Relaxed structures: Ti3SnS8

In a sheet of Ti3SnS8, one Ti atom in 9 was replaced by Sc, Nb or Bi. All runs used one cell of 36 atoms, in which the atoms and the in-plane lattice relaxed.

A sheet of Ti3SnS8, relaxed in r2SCAN:
36
Lattice="0 12.1454 0 -10.5182 -6.0727 0 0 0 15.8539" pbc="T T F"
S -8.698 -5.022 6.503
S -7.012 -2.102 6.503
S -8.832 1.051 6.503
S -5.192 1.051 6.503
S -1.82 1.051 6.503
S -3.506 3.971 6.503
S -5.326 7.124 6.503
S -1.686 7.124 6.503
S 0 10.044 6.503
S -3.506 -2.024 6.558
S -7.012 4.048 6.558
S 0 4.048 6.558
Ti -8.765 -3.036 7.927
Ti -5.259 -3.036 7.927
Sn -7.012 0 7.927
Ti -3.506 0 7.927
Sn 0 0 7.927
Ti -8.765 3.036 7.927
Ti -5.259 3.036 7.927
Ti -1.753 3.036 7.927
Ti -7.012 6.073 7.927
Sn -3.506 6.073 7.927
Ti 0 6.073 7.927
Ti -1.753 9.109 7.927
S -7.012 -4.048 9.296
S -3.506 2.024 9.296
S 0 8.097 9.296
S -8.832 -1.051 9.351
S -5.192 -1.051 9.351
S -1.82 -1.051 9.351
S -7.012 2.102 9.351
S 0 2.102 9.351
S -8.698 5.022 9.351
S -5.326 5.022 9.351
S -1.686 5.022 9.351
S -3.506 8.174 9.351

Sc substituting for Ti in a sheet of Ti3SnS8, 1 in 9, relaxed in r2SCAN:
36
Lattice="-0.0262 12.1457 0 -10.5316 -6.0502 0 0 0 15.8539" pbc="T T F"
S -6.92 -2.042 6.463
S -8.868 1.081 6.501
S -5.204 1.057 6.5
S -1.842 1.059 6.501
S -10.547 3.993 6.5
S -7.031 4.033 6.549
S -3.548 3.979 6.503
S -0.116 4.111 6.534
S -8.721 7.029 6.463
S -5.345 7.13 6.484
S -1.718 7.148 6.503
S -3.507 10.138 6.549
Sn -10.528 -6.043 7.927
Sc -8.781 -3.018 7.927
Sn -7.034 0.008 7.927
Ti -3.515 0.008 7.927
Ti -5.281 3.045 7.927
Ti -1.765 3.042 7.939
Ti -8.794 3.055 7.927
Ti -7.041 6.088 7.915
Sn -3.528 6.08 7.927
Ti -0.015 6.072 7.939
Ti -5.291 9.119 7.915
Ti -1.775 9.116 7.927
S -3.549 2.023 9.305
S -6.94 8.05 9.32
S -0.025 8.128 9.305
S -5.188 -1.044 9.353
S -1.826 -1.041 9.353
S -8.867 -0.919 9.391
S -7.041 2.117 9.353
S -0.11 2.058 9.391
S -8.72 5.03 9.353
S -5.338 5.013 9.351
S -1.711 5.031 9.37
S -3.508 8.181 9.351

Sc substituting for Ti in a sheet of Ti3SnS8, 1 in 9, relaxed in PBE:
36
Lattice="-0.0332 12.1598 0 -10.5473 -6.0511 0 0 0 15.8539" pbc="T T F"
S -6.929 -2.054 6.446
S -8.729 7.047 6.446
S -8.898 1.093 6.489
S -5.202 1.064 6.483
S -1.858 1.07 6.489
S -10.565 3.992 6.483
S -7.045 4.038 6.537
S -3.558 3.973 6.49
S -0.121 4.117 6.526
S -5.372 7.148 6.464
S -1.715 7.165 6.49
S -3.515 10.153 6.537
Sn -10.543 -6.043 7.927
Sc -8.795 -3.016 7.927
Sn -7.047 0.011 7.927
Ti -3.521 0.01 7.927
Ti -5.296 3.044 7.927
Ti -1.774 3.049 7.942
Ti -8.812 3.064 7.927
Ti -7.052 6.097 7.912
Sn -3.538 6.09 7.927
Ti -0.023 6.082 7.942
Ti -5.301 9.13 7.912
Ti -1.78 9.135 7.927
S -3.561 2.026 9.317
S -6.955 8.062 9.327
S -0.031 8.141 9.317
S -5.185 -1.051 9.365
S -1.841 -1.045 9.371
S -8.894 -0.919 9.408
S -7.058 2.136 9.371
S -0.113 2.073 9.408
S -8.725 5.035 9.365
S -5.36 5.014 9.364
S -1.704 5.031 9.39
S -3.518 8.206 9.364

Nb substituting for Ti in a sheet of Ti3SnS8, 1 in 9, spin-polarized, relaxed in r2SCAN:
36
Lattice="0.0133 12.2086 0 -10.5663 -6.1158 0 0 0 15.8539" pbc="T T F"
S -7.031 -2.102 6.504
S -8.879 1.054 6.523
S -5.195 1.067 6.498
S -1.839 1.062 6.523
S -3.515 3.987 6.517
S -0.01 4.078 6.536
S -8.734 7.132 6.504
S -5.351 7.161 6.511
S -1.684 7.158 6.517
S 0.005 10.074 6.498
S -7.034 4.058 6.551
S -3.505 10.171 6.551
Nb -8.803 -3.062 7.927
Sn -7.021 0.025 7.927
Ti -3.52 -0.004 7.927
Ti -8.796 3.043 7.927
Ti -5.291 3.022 7.927
Ti -1.796 3.051 7.928
Ti -7.013 6.063 7.926
Sn -3.513 6.1 7.927
Ti -0.014 6.138 7.928
Ti -5.231 9.15 7.926
Ti -1.736 9.179 7.927
Sn -0.005 12.176 7.927
S -5.201 -1.07 9.331
S -8.858 -1.047 9.35
S -3.522 2.03 9.303
S -0.009 2.095 9.35
S -8.714 5.032 9.331
S -5.343 5.043 9.337
S -1.676 5.039 9.343
S -7.017 8.123 9.318
S 0.008 8.143 9.303
S -3.512 8.214 9.337
S -7.031 2.127 9.356
S -1.831 11.134 9.356

Nb substituting for Ti in a sheet of Ti3SnS8, 1 in 9, spin-polarized, relaxed in PBE:
36
Lattice="0.0193 12.2227 0 -10.5755 -6.1281 0 0 0 15.8539" pbc="T T F"
S -7.04 -2.125 6.482
S -3.522 -2.038 6.539
S -8.893 1.051 6.51
S -5.183 1.073 6.479
S -1.845 1.071 6.51
S -3.513 3.975 6.503
S -7.04 4.058 6.539
S -0.011 4.084 6.534
S -8.724 7.148 6.482
S -5.362 7.174 6.486
S -1.667 7.172 6.503
S 0.011 10.069 6.479
Nb -8.81 -3.07 7.927
Sn -7.024 0.024 7.927
Ti -3.522 -0.006 7.927
Ti -8.8 3.042 7.927
Ti -5.292 3.023 7.927
Ti -1.795 3.057 7.939
Ti -7.011 6.068 7.915
Sn -3.512 6.106 7.927
Ti -0.013 6.143 7.939
Ti -5.229 9.155 7.915
Ti -1.732 9.189 7.927
Sn -0.001 12.188 7.927
S -5.199 -1.082 9.344
S -10.56 2.025 9.315
S -3.522 2.027 9.315
S -8.707 5.032 9.344
S -7.014 8.127 9.32
S -8.876 -1.065 9.372
S -7.035 2.142 9.375
S -0.004 2.113 9.372
S -5.357 5.04 9.351
S -1.662 5.038 9.368
S -3.512 8.237 9.351
S -1.841 11.138 9.375

Bi substituting for Ti in a sheet of Ti3SnS8, 1 in 9, relaxed in r2SCAN:
36
Lattice="-0.0544 12.2392 0 -10.6267 -6.0725 0 0 0 15.8539" pbc="T T F"
S -6.85 -1.978 6.418
S -8.814 6.953 6.418
S -5.395 7.184 6.434
S -8.975 1.098 6.537
S -5.235 1.081 6.489
S -1.859 1.088 6.537
S -10.656 4.025 6.489
S -7.106 4.017 6.534
S -3.615 4.014 6.533
S -0.279 4.231 6.549
S -1.76 7.228 6.533
S -3.508 10.25 6.534
Bi -8.865 -3.021 7.927
Ti -3.551 0.016 7.927
Sn -7.077 0.075 7.927
Ti -8.892 3.099 7.927
Ti -5.354 3.06 7.927
Ti -7.08 6.107 7.852
Sn -3.579 6.135 7.927
Ti -5.305 9.181 7.852
Ti -1.803 9.211 7.927
Sn -0.08 12.195 7.927
Ti -1.852 3.089 8.002
Ti -0.077 6.164 8.002
S -5.243 -1.057 9.317
S -3.649 2.021 9.32
S -5.397 5.043 9.321
S -8.809 5.101 9.317
S -6.878 8.04 9.305
S -3.542 8.257 9.321
S -0.051 8.253 9.32
S -1.867 -1.049 9.365
S -8.969 -0.755 9.436
S -0.252 2.01 9.436
S -7.127 2.173 9.365
S -1.762 5.087 9.419

Bi substituting for Ti in a sheet of Ti3SnS8, 1 in 9, relaxed in PBE:
36
Lattice="-0.0671 12.2582 0 -10.6495 -6.071 0 0 0 15.8539" pbc="T T F"
S -6.857 -1.977 6.394
S -8.839 6.966 6.394
S -5.426 7.206 6.385
S -9.02 1.106 6.542
S -5.228 1.096 6.465
S -1.874 1.11 6.542
S -10.685 4.019 6.465
S -7.132 4.01 6.512
S -3.627 4.005 6.536
S -1.754 7.248 6.536
S -3.511 10.281 6.512
S -0.307 4.25 6.565
Ti -7.088 6.12 7.812
Ti -5.317 9.189 7.812
Bi -8.886 -3.016 7.927
Ti -3.561 0.019 7.927
Sn -7.093 0.09 7.927
Ti -5.384 3.049 7.927
Ti -8.919 3.113 7.927
Sn -3.595 6.149 7.927
Ti -1.805 9.248 7.927
Sn -0.096 12.207 7.927
Ti -1.872 3.108 8.042
Ti -0.101 6.177 8.042
S -5.248 -1.071 9.312
S -3.678 2.016 9.342
S -5.435 5.049 9.318
S -8.818 5.12 9.312
S -6.882 8.047 9.289
S -3.563 8.292 9.318
S -0.058 8.287 9.342
S -1.894 -1.057 9.389
S -7.154 2.207 9.389
S -9 -0.74 9.46
S -0.265 2.015 9.46
S -1.763 5.091 9.469
